Crystal record: Ti3Ge (Pm-3m)

Ti3Ge was derived from V3Ge (P4/mmm) by replacing V by Ti.

Method
Our DFT code relaxed the cell in r2SCAN, with our DFT code's soft PAW datasets, plane waves to 500 eV, Gaussian smearing of 0.1 eV. A copy was also relaxed with the hybrid HSE06 (our DFT code).

Computing times, on virtual CPUs of a shared AMD EPYC server
Method | k-points | One run
r2SCAN (our DFT code) | 9×9×11 | 27 s on 1 CPU
r2SCAN (VASP) | 9×9×11 | not given
r2SCAN+SOC (our DFT code) | 9×9×11 | 58 s on 1 CPU
HSE06 (our DFT code) | 7×7×9 | 44 s on 2 CPUs
HISS (our DFT code) | 7×7×9 | 43 s on 2 CPUs
One run is the wall time to compute the 4-atom cell from scratch, at fixed geometry with those k-points, plus any analysis of its bands, orbitals and charges, which differs between methods.

The plasma energy is the unscreened one, from the bands' slopes on the Fermi surface, which was sampled on a fine grid of its own, and not on the k-mesh. It is not the plasmon's energy, which is shifted by transitions between bands. Among metals that have been measured, Drude fits to optical data mostly come within 10% of such values for simple and noble metals. They are up to about 40% lower for transition metals and their compounds, and lower still for strongly correlated ones. The product ρλ of resistivity and mean free path follows from the Fermi surface alone, which was sampled on a fine grid of its own, and not on the k-mesh. It assumes one mean free path λ for all electrons, and gives neither ρ nor λ by itself. The smaller it is, the less resistivity a thin film's or wire's surfaces add. As a guide to real films it is rough: among metals that have been measured, fits to resistivity against thickness match it for some, and are larger for most, at times tenfold. HSE06 tends to make a metal's bands too wide and its moments too large, so a GGA is often nearer to measurement.

Structure
data_Ti3Ge
_symmetry_space_group_name_H-M 'Pm-3m'
_symmetry_Int_Tables_number 221
_cell_length_a 3.997
_cell_length_b 3.997
_cell_length_c 3.997
_cell_angle_alpha 90
_cell_angle_beta 90
_cell_angle_gamma 90
loop_
_atom_site_label
_atom_site_fract_x
_atom_site_fract_y
_atom_site_fract_z
Ti1 0 0 0.5
Ge1 0.5 0.5 0.5

Properties
Property | r2SCAN | HSE06
Formation energy (eV/atom) | −0.426 | −0.412
Volume per atom (Å³) | 15.96 | 15.92
Drude plasma energy (mean over directions), in eV | 3.48 | n/a
Resistivity times mean free path, ρλ (mean over directions), in 10⁻¹⁶ Ω m² | 13.52 | n/a

It has no band gap in r2SCAN, and the states at the Fermi level are mainly Ti d. It has none in HSE06 or HISS either.

Stability
At 0 K, PBEsol in our DFT code finds an imaginary vibration in a supercell of 864 atoms, which may only come from too few k-points, though optPBE-vdW in the program VASP finds no imaginary vibration at the zone centre.